Relaxed structures: HfZr2Ti4N7

The amount of B in HfZr2Ti4N7 was varied, by putting it in place of one N atom (site 7 of 7) in cells of 42 and 14 atoms. In each cell the atoms and the lattice relaxed.

HfZr2Ti4N7 (R3m), relaxed in PBEsol:
{"group": "R3m", "cell": {"a": 3.086, "c": 52.612}, "sites": [["Hf", "3a", 0, 0, 0.9991], ["N", "3a", 0, 0, 0.0691], ["N", "3a", 0, 0, 0.2174], ["N", "3a", 0, 0, 0.3572], ["N", "3a", 0, 0, 0.499], ["N", "3a", 0, 0, 0.6409], ["N", "3a", 0, 0, 0.7875], ["N", "3a", 0, 0, 0.9289], ["Ti", "3a", 0, 0, 0.1433], ["Ti", "3a", 0, 0, 0.2843], ["Ti", "3a", 0, 0, 0.5733], ["Ti", "3a", 0, 0, 0.7137], ["Zr", "3a", 0, 0, 0.4283], ["Zr", "3a", 0, 0, 0.8581]]}

HfZr2Ti4N7 (R3m), relaxed in HSE06:
{"group": "R3m", "cell": {"a": 3.089, "c": 52.745}, "sites": [["Hf", "3a", 0, 0, 0.9991], ["N", "3a", 0, 0, 0.069], ["N", "3a", 0, 0, 0.2174], ["N", "3a", 0, 0, 0.3573], ["N", "3a", 0, 0, 0.4989], ["N", "3a", 0, 0, 0.6408], ["N", "3a", 0, 0, 0.7876], ["N", "3a", 0, 0, 0.9288], ["Ti", "3a", 0, 0, 0.1434], ["Ti", "3a", 0, 0, 0.2842], ["Ti", "3a", 0, 0, 0.5733], ["Ti", "3a", 0, 0, 0.7138], ["Zr", "3a", 0, 0, 0.4283], ["Zr", "3a", 0, 0, 0.8581]]}

HfZr2Ti4N7 (R3m), relaxed in HSEsol:
{"group": "R3m", "cell": {"a": 3.068, "c": 52.453}, "sites": [["Hf", "3a", 0, 0, 0.001], ["N", "3a", 0, 0, 0.0711], ["N", "3a", 0, 0, 0.2123], ["N", "3a", 0, 0, 0.3593], ["N", "3a", 0, 0, 0.5012], ["N", "3a", 0, 0, 0.6427], ["N", "3a", 0, 0, 0.7824], ["N", "3a", 0, 0, 0.9311], ["Ti", "3a", 0, 0, 0.2862], ["Ti", "3a", 0, 0, 0.4267], ["Ti", "3a", 0, 0, 0.7157], ["Ti", "3a", 0, 0, 0.8566], ["Zr", "3a", 0, 0, 0.1419], ["Zr", "3a", 0, 0, 0.5717]]}

B substituting for N (site 7 of 7) in HfZr2Ti4N7 (R3m), 4.76% B, relaxed in r2SCAN:
42
Lattice="-4.6773 2.7005 -0.0008 4.6772 2.7004 0.0017 -1.5639 -0.9029 -17.6941" pbc="T T T"
B -1.564 0.898 -16.403
N 1.554 0.898 -16.437
N -0.004 3.598 -16.437
Ti -0.022 0.012 -15.185
Ti -1.56 2.675 -15.185
Ti 1.572 2.708 -15.181
N -3.11 1.792 -13.982
N -0.014 1.792 -13.984
N 3.115 1.811 -13.98
Zr -1.559 0.9 -12.602
Zr 1.555 0.899 -12.643
Zr -0.003 3.597 -12.643
N -4.674 2.695 -11.27
N -1.563 2.706 -11.269
N 1.551 2.696 -11.269
Ti -3.131 1.804 -10.08
Ti 0.005 1.803 -10.071
Ti -1.562 4.488 -10.079
N -1.562 0.898 -8.889
N 1.557 0.899 -8.886
N -0.002 3.6 -8.886
Zr -4.677 2.697 -7.539
Zr -1.562 2.702 -7.538
Zr 1.556 2.699 -7.538
N -3.12 1.799 -6.178
N -0.001 1.8 -6.178
N 3.116 1.799 -6.176
Ti -1.565 0.896 -4.966
Ti -3.115 3.596 -4.956
Ti -0.003 3.605 -4.955
N -4.679 2.698 -3.793
N -1.562 2.701 -3.792
N 1.56 2.701 -3.79
Ti -0.005 1.798 -2.66
Ti -3.115 1.799 -2.626
Ti 3.119 1.804 -2.624
N -1.557 0.901 -1.391
N 1.556 0.901 -1.392
N -0.001 3.598 -1.392
Hf -0.001 0.002 -0.055
Hf -1.558 2.698 -0.055
Hf 1.557 2.699 -0.058

B substituting for N (site 7 of 7) in HfZr2Ti4N7 (R3m), 4.76% B, relaxed in PBEsol:
42
Lattice="-4.6422 2.6799 -0.0008 4.6424 2.6803 0.0016 -1.5521 -0.8961 -17.5822" pbc="T T T"
B -1.552 0.891 -16.292
N 1.543 0.891 -16.322
N -0.004 3.571 -16.322
Ti -0.006 0.001 -15.083
Ti -1.549 2.674 -15.083
Ti 1.545 2.679 -15.08
N -3.089 1.779 -13.9
N -0.013 1.779 -13.901
N 3.092 1.796 -13.898
Zr 1.544 0.892 -12.556
Zr -0.003 3.571 -12.556
Zr -1.548 0.893 -12.533
N -4.641 2.676 -11.192
N -1.55 2.684 -11.191
N 1.541 2.676 -11.191
Ti -3.102 1.787 -10.015
Ti 0 1.787 -10.009
Ti -1.551 4.46 -10.015
N -1.551 0.891 -8.838
N 1.545 0.892 -8.835
N -0.002 3.572 -8.835
Zr -4.644 2.678 -7.489
Zr -1.55 2.68 -7.489
Zr 1.546 2.679 -7.487
N -3.097 1.785 -6.131
N -0.001 1.786 -6.131
N 3.093 1.785 -6.13
Ti -1.552 0.891 -4.937
Ti -3.094 3.571 -4.931
Ti -0.002 3.575 -4.931
N -4.643 2.678 -3.771
N -1.55 2.68 -3.77
N 1.548 2.681 -3.769
Ti -3.093 1.786 -2.609
Ti -0.002 1.785 -2.634
Ti 3.095 1.789 -2.608
N -1.543 0.896 -1.393
N 1.542 0.896 -1.394
N 0 3.567 -1.394
Hf -1.554 2.683 -0.062
Hf 1.553 2.683 -0.064
Hf -0.001 5.353 -0.062

B substituting for N (site 7 of 7) in HfZr2Ti4N7 (R3m), 4.76% B, relaxed in HSE06:
42
Lattice="-4.6523 2.6868 -0.0018 4.6515 2.6856 0.0036 -1.5609 -0.9012 -17.6109" pbc="T T T"
B -1.56 0.89 -16.319
N 1.54 0.89 -16.344
N -0.011 3.575 -16.344
Ti -0.033 0.016 -15.106
Ti -1.554 2.649 -15.106
Ti 1.564 2.694 -15.098
N -3.089 1.775 -13.917
N -0.027 1.775 -13.921
N 3.094 1.809 -13.913
Zr 1.54 0.893 -12.594
Zr -0.008 3.574 -12.594
Zr -1.552 0.895 -12.51
N -4.646 2.674 -11.21
N -1.559 2.698 -11.208
N 1.533 2.676 -11.208
Ti -3.14 1.808 -10.032
Ti 0.021 1.803 -10.015
Ti -1.556 4.436 -10.03
N -1.556 0.892 -8.851
N -3.106 3.578 -8.848
N -0.006 3.58 -8.847
Zr -4.646 2.676 -7.506
Zr -1.557 2.697 -7.504
Zr 1.538 2.679 -7.505
N -3.104 1.787 -6.147
N -0.005 1.788 -6.148
N 3.096 1.79 -6.144
Ti -1.561 0.89 -4.96
Ti -3.098 3.575 -4.925
Ti -0.005 3.588 -4.923
N -4.656 2.683 -3.782
N -1.557 2.685 -3.78
N 1.552 2.687 -3.776
Ti -0.014 1.783 -2.662
Ti -3.091 1.787 -2.619
Ti 3.102 1.801 -2.616
N -1.549 0.897 -1.398
N 1.548 0.895 -1.4
N -0.002 3.58 -1.4
Hf -0.003 0.003 -0.054
Hf -1.55 2.682 -0.054
Hf 1.547 2.684 -0.06

B substituting for N (site 7 of 7) in HfZr2Ti4N7 (R3m), 4.76% B, relaxed in HSEsol:
42
Lattice="-4.6209 2.6684 -0.0019 4.6204 2.6676 0.0038 -1.5508 -0.8954 -17.5134" pbc="T T T"
N 1.529 0.884 -16.251
N -0.01 3.551 -16.251
B -1.55 0.884 -16.228
Ti -0.027 0.013 -15.023
Ti -1.543 2.638 -15.023
Ti 1.548 2.672 -15.015
N -0.025 1.764 -13.851
N -3.071 1.764 -13.847
N 3.073 1.794 -13.843
Zr -1.542 0.889 -12.452
Zr 1.53 0.886 -12.519
Zr -0.008 3.55 -12.519
N -4.617 2.657 -11.143
N -1.548 2.677 -11.141
N 1.525 2.659 -11.141
Ti -3.11 1.79 -9.977
Ti 0.012 1.786 -9.96
Ti -1.546 4.416 -9.975
N -1.546 0.886 -8.806
N -3.085 3.554 -8.804
N -0.006 3.555 -8.802
Zr -4.618 2.659 -7.461
Zr -1.547 2.675 -7.459
Zr 1.53 2.662 -7.461
N -3.084 1.775 -6.106
N -0.005 1.776 -6.105
N 3.075 1.777 -6.102
Ti -1.551 0.883 -4.931
Ti -3.077 3.551 -4.899
Ti -0.004 3.564 -4.897
N -4.625 2.664 -3.76
N -1.546 2.667 -3.758
N 1.542 2.669 -3.753
Ti -3.071 1.774 -2.602
Ti -0.013 1.771 -2.641
Ti 3.081 1.789 -2.598
N -1.537 0.891 -1.394
N 1.536 0.89 -1.396
N -0.002 3.554 -1.396
Hf -0.003 0 -0.058
Hf -1.542 2.666 -0.058
Hf 1.54 2.668 -0.063

B substituting for N (site 7 of 7) in HfZr2Ti4N7 (R3m), 14.3% B, relaxed in r2SCAN:
14
Lattice="1.5675 2.7149 0 -1.5675 2.7149 0 0 -1.8099 17.8335" pbc="T T T"
B 0 1.81 1.31
Ti 0 3.62 2.573
N 0 0 3.852
Zr 0 1.81 5.169
N 0 3.62 6.51
Ti 0 0 7.706
N 0 1.81 8.896
Zr 0 3.62 10.236
N 0 0 11.579
Ti 0 1.81 12.79
N 0 3.62 13.967
Ti 0 0 15.117
N 0 1.81 16.335
Hf 0 3.62 17.712

B substituting for N (site 7 of 7) in HfZr2Ti4N7 (R3m), 14.3% B, relaxed in PBEsol:
14
Lattice="1.555 2.6934 0 -1.555 2.6934 0 0 -1.7956 17.7282" pbc="T T T"
B 0 1.796 1.305
Ti 0 3.591 2.586
N 0 0 3.812
Zr 0 1.796 5.144
N 0 3.591 6.481
Ti 0 0 7.66
N 0 1.796 8.839
Zr 0 3.591 10.176
N 0 0 11.517
Ti 0 1.796 12.71
N 0 3.591 13.882
Ti 0 0 15.022
N 0 1.796 16.236
Hf 0 3.591 17.592

B substituting for N (site 7 of 7) in HfZr2Ti4N7 (R3m), 14.3% B, relaxed in HSE06:
14
Lattice="1.5602 2.7024 0 -1.5602 2.7024 0 0 -1.8016 17.7378" pbc="T T T"
B 0 1.802 1.314
Ti 0 3.603 2.566
N 0 0 3.834
Zr 0 1.802 5.147
N 0 3.603 6.486
Ti 0 0 7.665
N 0 1.802 8.843
Zr 0 3.603 10.177
N 0 0 11.517
Ti 0 1.802 12.721
N 0 3.603 13.886
Ti 0 0 15.026
N 0 1.802 16.232
Hf 0 3.603 17.619

B substituting for N (site 7 of 7) in HfZr2Ti4N7 (R3m), 14.3% B, relaxed in HSEsol:
14
Lattice="1.5497 2.6842 0 -1.5497 2.6842 0 0 -1.7895 17.6354" pbc="T T T"
B 0 1.789 1.305
Ti 0 3.579 2.559
N 0 0 3.802
Zr 0 1.789 5.118
N 0 3.579 6.454
Ti 0 0 7.62
N 0 1.789 8.788
Zr 0 3.579 10.121
N 0 0 11.458
Ti 0 1.789 12.647
N 0 3.579 13.806
Ti 0 0 14.94
N 0 1.789 16.137
Hf 0 3.579 17.511
